Computed properties of TiMo3W2PtCu (Pm)

TiMo3W2PtCu was derived from TiMo5PtAl (Pmm2; itself made from Mo3Pt by substitution) by replacing 40% of the Mo by W in an ordered pattern, then replacing Al by Cu.

Method
The geometry is from r2SCAN (our DFT code, 500 eV cutoff) under symmetry constraints. Values from the hybrid HSE06 (our DFT code), PBEsol (our DFT code) and the machine-learned potential PET-OMat-S follow a separate relaxation.

Computing times, on virtual CPUs of a shared AMD EPYC server
Method | k-points | One run
r2SCAN (our DFT code) | 7×7×7 | 2.4 min on 1 CPU
r2SCAN (GPAW) | 7×7×7 | not given
PBEsol (our DFT code) | 7×7×7 | 91 s on 1 CPU
r2SCAN+SOC (our DFT code) | 7×7×7 | 2.4 min on 2 CPUs
HSE06 (our DFT code) | 6×6×6 | 2.1 min on 4 CPUs
PET-OMat-S | n/a | under 1 s on 1 CPU
One run is the wall time to compute the 8-atom cell from scratch, at fixed geometry with those k-points, plus any analysis of its bands, orbitals and charges, which differs between methods.

HSE06 tends to make a metal's bands too wide and its moments too large, so a GGA is often nearer to measurement. The density of states is a broadened average over interpolated bands, and can be 20% or more from the value at the Fermi level itself. The k-mesh alone can make changes of about 3% in the density of states, so its trend here is hardly resolved.

Structure
The crystal is monoclinic (Pm). Its primitive cell in POSCAR format:
TiMo3W2PtCu
1.0
4.9369 0 0
0 4.9545 -0.008
0 -0.0079 4.9707
Cu Ti W Mo Pt
1 1 2 3 1
Direct
0.5 0.5007 0.5146
0 0.5002 0.7483
0 0.4991 0.2488
0.5 0.7453 0.019
0.5 0.2565 0.0106
0.7493 0.0001 0.4881
0.2507 0.0001 0.4881
0 0.998 0.9826

Properties
Property | r2SCAN | HSE06 | PBEsol | PET-OMat-S
Formation energy (eV/atom) | −0.021 | 0.028 | −0.042 | −0.024
Volume per atom (Å³) | 15.20 | 15.09 | 14.94 | 15.42
Bulk modulus (GPa) | n/a | n/a | n/a | 222
Density of states at E_F (states/eV per atom) | 0.97 | 0.65 | 1.05 | n/a

It has no band gap in r2SCAN, and the states at the Fermi level are mainly Mo d and W d. It has none in HSE06 either.

Stability
At 0 K, PET-OMat-S finds no imaginary vibration in a supercell of 64 atoms.